Relaxed structures: PbHfSe3

In PbHfSe3, every Hf atom was replaced by Ti, Zr or Sn. Each began in the structure of PbHfSe3, and the atoms and the lattice relaxed within its symmetry.

PbHfSe3 (Amm2), unstable to distortion according to a learned potential, relaxed in r2SCAN (VASP):
{"group": "Amm2", "cell": {"a": 5.208, "b": 7.317, "c": 7.595}, "sites": [["Hf", "2b", 0.5, 0, 0.485], ["Pb", "2a", 0, 0, 0.1001], ["Se", "2a", 0, 0, 0.471], ["Se", "4e", 0.5, 0.2339, 0.205]]}

PbTiSe3 (Amm2), unstable to distortion according to a learned potential, relaxed in r2SCAN (VASP):
{"group": "Amm2", "cell": {"a": 4.871, "b": 7.144, "c": 7.851}, "sites": [["Pb", "2a", 0, 0, 0.0841], ["Se", "2a", 0, 0, 0.4422], ["Se", "4e", 0.5, 0.2417, 0.2093], ["Ti", "2b", 0.5, 0, 0.5211]]}

PbTiSe3 (Amm2), unstable to distortion according to a learned potential, relaxed in PBEsol (VASP):
{"group": "Amm2", "cell": {"a": 4.902, "b": 6.967, "c": 7.499}, "sites": [["Pb", "2a", 0, 0, 0.0729], ["Se", "2a", 0, 0, 0.4463], ["Se", "4e", 0.5, 0.2368, 0.2155], ["Ti", "2b", 0.5, 0, 0.516]]}

PbZrSe3 (Amm2), unstable to distortion according to a learned potential, relaxed in r2SCAN (VASP):
{"group": "Amm2", "cell": {"a": 5.254, "b": 7.367, "c": 7.721}, "sites": [["Pb", "2a", 0, 0, 0.1051], ["Se", "2a", 0, 0, 0.4684], ["Se", "4e", 0.5, 0.2327, 0.2027], ["Zr", "2b", 0.5, 0, 0.4873]]}

PbZrSe3 (Amm2), unstable to distortion according to a learned potential, relaxed in PBEsol (VASP):
{"group": "Amm2", "cell": {"a": 5.201, "b": 7.317, "c": 7.6}, "sites": [["Pb", "2a", 0, 0, 0.1153], ["Se", "2a", 0, 0, 0.4892], ["Se", "4e", 0.5, 0.2348, 0.1987], ["Zr", "2b", 0.5, 0, 0.4642]]}

PbSnSe3 (Amm2), relaxed in PBEsol (VASP):
{"group": "Amm2", "cell": {"a": 5.501, "b": 5.544, "c": 10.003}, "sites": [["Pb", "2a", 0, 0, 0.1579], ["Se", "2a", 0, 0, 0.4521], ["Se", "4e", 0.5, 0.242, 0.7036], ["Sn", "2b", 0.5, 0, 0.4488]]}

PbTiSe3 (Amm2), held on the lattice of PbHfSe3, relaxed in r2SCAN (VASP):
{"group": "Amm2", "cell": {"a": 5.203, "b": 7.316, "c": 7.609}, "sites": [["Pb", "2a", 0, 0, 0.0945], ["Se", "2a", 0, 0, 0.4582], ["Se", "4e", 0.5, 0.2368, 0.1997], ["Ti", "2b", 0.5, 0, 0.514]]}

PbTiSe3 (Amm2), held on the lattice of PbHfSe3, relaxed in PBEsol (VASP):
{"group": "Amm2", "cell": {"a": 5.164, "b": 7.285, "c": 7.503}, "sites": [["Pb", "2a", 0, 0, 0.0994], ["Se", "2a", 0, 0, 0.4686], ["Se", "4e", 0.5, 0.233, 0.1965], ["Ti", "2b", 0.5, 0, 0.505]]}
